Tetragonal Au2ZnSiTe4 from first principles

Au2ZnSiTe4 was derived from Cu2ZnSiTe4 (I-42m) by replacing Cu by Au.

Method
We optimised the atoms and lattice with plane-wave r2SCAN in our DFT code, keeping the symmetry. For comparison we relaxed it with the hybrid HSE06 (our DFT code), PBEsol (VASP) and the machine-learned potential PET-OMAD-S.

Computing times, on virtual CPUs of a shared AMD EPYC server
Method | k-points | One run
r2SCAN (our DFT code) | 6×6×6 | 1.7 min on 1 CPU
r2SCAN (GPAW) | 6×6×6 | not given
PBEsol (VASP) | 6×6×6 | not given
LAK (VASP) | 6×6×6 | not given
MGGAC (VASP) | 6×6×6 | not given
r2SCANh (our DFT code) | 3×3×3 | 61 s on 2 CPUs
HSE06 (our DFT code) | 3×3×3 | 84 s on 1 CPU
PET-OMAD-S | n/a | under 1 s on 1 CPU
One run is the wall time to compute the 8-atom cell from scratch, at fixed geometry with those k-points, plus any analysis of its bands, orbitals and charges, which differs between methods. Semilocal runs correct the energies, forces and stresses of r2SCANh (our DFT code) and HSE06 (our DFT code) for a coarse k-mesh, and a single run's time leaves them out.

Spin-orbit coupling is left out of the properties listed below, though the crystal holds Te. The HSE06 k-mesh is coarse, which can put its gap about 0.1 eV off.

Structure
The crystal is tetragonal (I-42m). Its primitive cell in POSCAR format:
Au2ZnSiTe4
1.0
-3.0656 3.0656 6.2559
3.0656 -3.0656 6.2559
3.0656 3.0656 -6.2559
Si Au Zn Te
1 2 1 4
Direct
0.5 0.5 0
0.25 0.75 0.5
0.75 0.25 0.5
0 0 0
0.1395 0.6213 0
0.3787 0.3787 0.5182
0.6213 0.1395 0
0.8605 0.8605 0.4818

Zn has 4 Te at 2.70 Å; Si has 4 Te at 2.57 Å.

Stability
At 0 K, r2SCAN finds no imaginary vibration at the zone centre, though BLYP+D3(BJ)-ATM in our DFT code finds a vibration that is very soft or unstable.

Properties
Property | Method and value
Band gap (eV) | r2SCAN gives 0.00, HSE06 gives 0.29, PBEsol gives 0.00
Formation energy (eV/atom) | r2SCAN gives −0.133, HSE06 gives −0.192, PBEsol gives −0.063, PET-OMAD-S gives −0.037
Volume per atom (Å³) | r2SCAN gives 29.40, HSE06 gives 29.40, PBEsol gives 28.80, PET-OMAD-S gives 28.98
Bulk modulus (GPa) | PBEsol gives 57
Shear modulus (GPa) | PBEsol gives 18
Debye temperature from elasticity (K) | PBEsol gives 172
Highest TO phonon at Γ (cm⁻¹) | r2SCAN gives 327, PBEsol gives 322, PET-OMAD-S gives 318

It has no band gap in r2SCAN.